Relaxed structures: WSi2

In WSi2, one W atom in 9 was replaced by Mg, Te or Au. All runs used one cell of 27 atoms, in which the atoms and the lattice relaxed.

WSi2 (P6222), relaxed in optPBE-vdW (VASP):
{"group": "P6_222", "cell": {"a": 4.639, "c": 6.669}, "sites": [["Si", "6j", 0.1637, 0.3274, 0.5], ["W", "3d", 0, 0.5, "1/6"]]}

Mg substituting for W in WSi2 (P6222), 1 in 9, relaxed in r2SCAN (our DFT code):
27
Lattice="-6.9541 4.0119 -0.0029 -6.9541 -4.0119 -0.0029 4.6389 0 6.5572" pbc="T T T"
Si -4.636 -1.256 -0.002
Mg -11.59 0.008 -0.005
W -2.308 0.001 0.011
Si -9.234 1.306 0.005
Si -4.636 1.262 -0.002
Si -6.976 2.713 0.006
W -5.769 -2.01 2.154
Si -8.137 -0.647 2.187
Si -3.514 -0.642 2.182
Si -5.776 0.649 2.19
Si -1.122 0.65 2.199
Si -10.387 0.662 2.166
W -8.098 2.002 2.244
W -3.51 2.01 2.172
Si -5.82 3.328 2.181
W -3.49 -2.01 4.306
Si -5.767 -0.684 4.37
Si -1.119 -0.642 4.371
Si -3.511 0.65 4.354
Si 1.143 0.649 4.364
Si -8.154 0.662 4.382
W -5.819 2.002 4.396
W -1.123 2.01 4.381
Si -3.45 3.365 4.364
Si -2.353 -2.706 6.545
Si -4.612 -1.299 6.545
W -2.325 0.001 6.543

Mg substituting for W in WSi2 (P6222), 1 in 9, relaxed in PBEsol (our DFT code):
27
Lattice="-6.9418 4.0067 -0.0027 -6.9418 -4.0067 -0.0027 4.6305 0 6.5565" pbc="T T T"
Si -4.628 -1.26 -0.002
Mg -11.57 0.007 -0.005
W -2.305 0.001 0.009
Si -9.22 1.309 0.005
Si -4.628 1.265 -0.002
Si -6.963 2.705 0.007
W -5.759 -2.006 2.156
Si -8.122 -0.648 2.186
Si -3.504 -0.643 2.182
Si -5.767 0.649 2.19
Si -10.373 0.662 2.168
Si -1.123 0.651 2.198
W -8.085 1.999 2.243
W -3.502 2.007 2.171
Si -5.808 3.325 2.183
W -3.482 -2.007 4.308
Si -5.76 -0.681 4.367
Si -1.121 -0.643 4.371
Si 1.142 0.649 4.363
Si -8.136 0.662 4.379
Si -3.502 0.651 4.355
W -5.809 2 4.394
W -1.123 2.007 4.381
Si -3.445 3.358 4.364
Si -2.347 -2.698 6.545
Si -4.604 -1.302 6.544
W -2.32 0.001 6.544

Mg substituting for W in WSi2 (P6222), 1 in 9, relaxed in optPBE-vdW (VASP):
27
Lattice="-7.0514 4.0675 -0.0063 -7.0514 -4.0675 -0.0063 4.707 0 6.6138" pbc="T T T"
Si -4.701 -1.273 -0.004
Mg -11.752 0.008 -0.011
W -2.338 0 0.013
Si -9.362 1.33 0.005
Si -4.701 1.275 -0.004
Si -7.075 2.746 0.006
W -5.846 -2.04 2.162
Si -8.251 -0.655 2.203
Si -3.564 -0.648 2.199
Si -10.533 0.672 2.174
Si -5.86 0.657 2.209
Si -1.133 0.66 2.218
W -3.565 2.041 2.186
Si -5.898 3.371 2.197
W -8.208 2.03 2.268
W -3.539 -2.038 4.331
Si -5.848 -0.696 4.402
Si -1.131 -0.648 4.407
Si -8.265 0.672 4.418
Si -3.561 0.66 4.388
Si 1.165 0.657 4.397
W -5.9 2.027 4.438
W -1.13 2.041 4.419
Si -3.495 3.412 4.396
Si -2.384 -2.737 6.594
Si -4.671 -1.322 6.593
W -2.357 0 6.592

Mg substituting for W in WSi2 (P6222), 1 in 9, relaxed in r2SCAN+SOC (our DFT code):
27
Lattice="-6.9528 4.0109 -0.0029 -6.9528 -4.0109 -0.0029 4.638 0 6.555" pbc="T T T"
Si -4.635 -1.257 -0.002
Mg -11.588 0.008 -0.005
W -2.308 0.002 0.01
Si -9.234 1.305 0.005
Si -4.635 1.262 -0.002
Si -6.974 2.713 0.006
W -5.768 -2.009 2.154
Si -8.136 -0.646 2.186
Si -3.514 -0.641 2.181
Si -5.775 0.648 2.189
Si -1.122 0.649 2.198
Si -10.385 0.661 2.164
W -8.097 2.002 2.244
W -3.509 2.009 2.173
Si -5.82 3.329 2.178
W -3.489 -2.009 4.304
Si -5.766 -0.682 4.37
Si -1.119 -0.641 4.37
Si -3.51 0.649 4.353
Si 1.142 0.648 4.362
Si -8.153 0.661 4.381
W -5.817 2.002 4.394
W -1.123 2.009 4.378
Si -3.449 3.364 4.362
Si -2.352 -2.706 6.543
Si -4.612 -1.298 6.542
W -2.324 0.002 6.541

Te substituting for W in WSi2 (P6222), 1 in 9, relaxed in r2SCAN (our DFT code):
27
Lattice="-7.0015 4.0373 0.0302 -7.0013 -4.037 -0.0191 4.6623 0.0408 6.6634" pbc="T T T"
Si -4.737 -1.208 0.012
Te -11.099 0.033 0.01
W -7.045 0.032 0.011
W -2.395 -0.003 0.037
Si -9.069 -1.513 0.109
Si -6.911 2.788 0.077
W -5.894 -2.003 2.174
Si -3.613 -0.668 2.233
Si -5.889 0.714 2.227
W -3.591 2.026 2.246
Si -5.926 3.398 2.244
Si -8.271 -0.585 2.257
Si -1.202 0.658 2.254
W -8.281 2.033 2.347
Si -10.559 0.72 2.409
Si -5.909 -0.686 4.297
Si -3.609 0.646 4.43
W -1.218 2.034 4.43
W -3.656 -1.971 4.454
Si -1.209 -0.623 4.457
Si -8.278 0.67 4.512
Si 1.066 0.707 4.456
W -5.907 2.069 4.488
Si -3.555 3.374 4.504
Si -2.276 -2.792 6.623
Si -4.397 1.582 6.626
Si -0.068 1.293 6.671

Te substituting for W in WSi2 (P6222), 1 in 9, relaxed in PBEsol (our DFT code):
27
Lattice="-6.9865 4.0314 0.0341 -6.9861 -4.0308 -0.0208 4.6511 0.0454 6.6542" pbc="T T T"
Si -4.718 -1.217 0.013
Te -11.116 0.022 0.016
W -7.028 0.031 0.013
W -2.385 -0.002 0.036
Si -9.065 -1.499 0.096
Si -6.906 2.779 0.079
W -5.88 -1.996 2.169
Si -3.6 -0.655 2.232
Si -5.877 0.718 2.226
Si -1.199 0.662 2.25
W -3.581 2.028 2.243
Si -5.911 3.398 2.248
Si -8.249 -0.587 2.253
W -8.258 2.033 2.346
Si -10.527 0.725 2.4
Si -5.888 -0.682 4.298
W -3.641 -1.965 4.444
Si -3.6 0.653 4.432
Si 1.069 0.704 4.446
W -1.215 2.033 4.431
Si -1.21 -0.622 4.452
Si -8.253 0.671 4.507
W -5.893 2.068 4.485
Si -3.546 3.374 4.501
Si -2.275 -2.773 6.614
Si -4.411 1.57 6.636
Si -0.06 1.297 6.659

Te substituting for W in WSi2 (P6222), 1 in 9, relaxed in optPBE-vdW (VASP):
27
Lattice="-7.1011 4.0947 0.0332 -7.0999 -4.0927 -0.0128 4.7239 0.0377 6.7285" pbc="T T T"
Si -4.801 -1.225 0.014
Te -11.243 0.027 0.02
W -7.145 0.05 0.016
W -2.431 -0.006 0.041
Si -9.183 -1.541 0.124
Si -7.003 2.814 0.085
W -5.973 -2.038 2.18
Si -3.664 -0.678 2.259
Si -8.396 -0.59 2.283
Si -5.976 0.722 2.256
Si -1.219 0.659 2.28
W -3.651 2.052 2.273
Si -6.009 3.442 2.278
Si -10.713 0.736 2.449
W -8.416 2.061 2.394
Si -6.002 -0.704 4.332
W -3.727 -1.989 4.509
Si -1.235 -0.628 4.508
Si -3.676 0.655 4.479
Si 1.08 0.719 4.498
W -6.004 2.102 4.532
W -1.23 2.065 4.467
Si -3.608 3.425 4.546
Si -8.381 0.681 4.561
Si -2.308 -2.847 6.682
Si -0.067 1.305 6.735
Si -4.462 1.613 6.7

Te substituting for W in WSi2 (P6222), 1 in 9, relaxed in r2SCAN+SOC (our DFT code):
27
Lattice="-6.9986 4.0364 0.0306 -6.9984 -4.0361 -0.0182 4.6598 0.0404 6.6647" pbc="T T T"
Si -4.735 -1.208 0.012
Te -11.091 0.033 0.012
W -7.041 0.033 0.011
W -2.394 -0.003 0.037
Si -9.063 -1.515 0.112
Si -6.906 2.787 0.078
W -5.893 -2.002 2.175
Si -3.612 -0.669 2.234
Si -5.887 0.714 2.228
W -3.59 2.024 2.248
Si -5.924 3.398 2.246
Si -8.268 -0.584 2.259
Si -1.202 0.657 2.254
W -8.28 2.032 2.349
Si -10.558 0.718 2.412
Si -5.91 -0.685 4.297
Si -3.609 0.645 4.431
W -1.219 2.033 4.43
W -3.656 -1.97 4.457
Si -1.21 -0.622 4.458
Si -8.274 0.669 4.513
Si 1.065 0.707 4.457
W -5.905 2.07 4.488
Si -3.553 3.374 4.506
Si -2.274 -2.793 6.625
Si -4.394 1.584 6.626
Si -0.069 1.293 6.672

Au substituting for W in WSi2 (P6222), 1 in 9, relaxed in r2SCAN (our DFT code):
27
Lattice="-6.8814 4.053 0.009 -6.8814 -4.053 0.009 4.5788 0 6.614" pbc="T T T"
Si -6.867 -2.73 0.023
Si -4.595 -1.361 0.007
Au -11.476 -0.557 0.016
W -2.268 0.029 0.007
Si -4.595 1.083 0.007
Si -9.077 -1.383 0.053
W -5.699 -1.968 2.212
Si -8.093 -0.597 2.239
Si -3.476 -0.62 2.217
Si -10.362 0.737 2.18
Si -5.729 0.717 2.21
Si -1.107 0.687 2.223
W -8.028 2.071 2.242
W -3.46 2.037 2.252
Si -5.749 3.432 2.274
W -3.465 -1.982 4.395
Si -5.744 -0.62 4.363
Si -1.135 -0.62 4.411
Si -3.504 0.687 4.405
Si 1.117 0.717 4.418
W -1.151 2.037 4.376
W -5.794 2.085 4.425
Si -3.399 3.456 4.398
Si -8.012 0.737 4.466
W -2.343 0.029 6.621
Si -4.625 1.323 6.614
Si -2.416 2.67 6.584

Au substituting for W in WSi2 (P6222), 1 in 9, relaxed in PBEsol (our DFT code):
27
Lattice="-6.8692 4.0463 0.0159 -6.8692 -4.0463 0.0159 4.5641 0 6.605" pbc="T T T"
Si -6.854 -2.731 0.033
Si -4.587 -1.364 0.012
Au -11.456 -0.527 0.027
W -2.265 0.026 0.009
Si -4.587 1.093 0.012
Si -9.066 -1.387 0.058
W -5.692 -1.964 2.216
Si -8.077 -0.598 2.244
Si -3.47 -0.62 2.218
Si -10.347 0.731 2.193
Si -5.722 0.717 2.214
Si -1.111 0.688 2.223
W -8.019 2.066 2.247
W -3.457 2.037 2.253
Si -5.744 3.427 2.276
W -3.46 -1.98 4.397
Si -5.735 -0.619 4.368
Si -1.14 -0.62 4.41
Si -3.499 0.688 4.405
Si 1.112 0.717 4.414
W -1.152 2.037 4.375
W -5.787 2.083 4.428
Si -3.402 3.448 4.4
Si -8.001 0.731 4.467
W -2.345 0.026 6.619
Si -4.625 1.315 6.611
Si -2.413 2.66 6.586

Au substituting for W in WSi2 (P6222), 1 in 9, relaxed in optPBE-vdW (VASP):
27
Lattice="-6.9823 4.1076 0.0002 -6.9823 -4.1076 0.0002 4.6545 0 6.6834" pbc="T T T"
Si -6.973 -2.767 0.011
Si -9.206 -1.409 0.046
Si -4.662 -1.379 0.001
Au -11.645 -0.557 0.001
W -2.302 0.029 0.008
Si -4.662 1.099 0.001
W -5.767 -2.002 2.213
Si -8.208 -0.603 2.246
Si -3.522 -0.627 2.234
Si -10.505 0.749 2.194
Si -5.811 0.73 2.225
Si -1.115 0.693 2.244
W -8.134 2.104 2.259
W -3.516 2.07 2.281
Si -5.827 3.473 2.3
W -3.519 -2.003 4.427
Si -5.825 -0.634 4.385
Si -3.555 0.693 4.442
W -1.154 2.07 4.405
Si -3.445 3.505 4.439
Si -1.148 -0.627 4.451
Si -8.13 0.749 4.492
Si 1.14 0.73 4.461
W -5.885 2.106 4.472
Si -2.447 2.699 6.639
W -2.369 0.029 6.678
Si -4.68 1.341 6.675

Au substituting for W in WSi2 (P6222), 1 in 9, relaxed in r2SCAN+SOC (our DFT code):
27
Lattice="-6.8768 4.0529 0.0085 -6.8768 -4.0529 0.0085 4.5763 0 6.6125" pbc="T T T"
Si -6.859 -2.729 0.022
Si -4.592 -1.365 0.007
Au -11.469 -0.57 0.015
W -2.265 0.03 0.007
Si -4.592 1.079 0.007
Si -9.072 -1.382 0.052
W -5.697 -1.967 2.213
Si -8.089 -0.595 2.238
Si -3.474 -0.619 2.216
Si -10.357 0.738 2.175
Si -5.726 0.717 2.209
Si -1.105 0.688 2.221
W -8.023 2.072 2.24
W -3.456 2.037 2.252
Si -5.745 3.435 2.269
W -3.461 -1.981 4.394
Si -5.74 -0.618 4.365
Si -1.134 -0.619 4.41
Si -3.503 0.688 4.405
Si 1.118 0.717 4.417
W -1.151 2.037 4.373
W -5.787 2.085 4.421
Si -3.396 3.458 4.397
Si -8.004 0.738 4.467
W -2.342 0.03 6.619
Si -4.625 1.324 6.612
Si -2.412 2.67 6.583
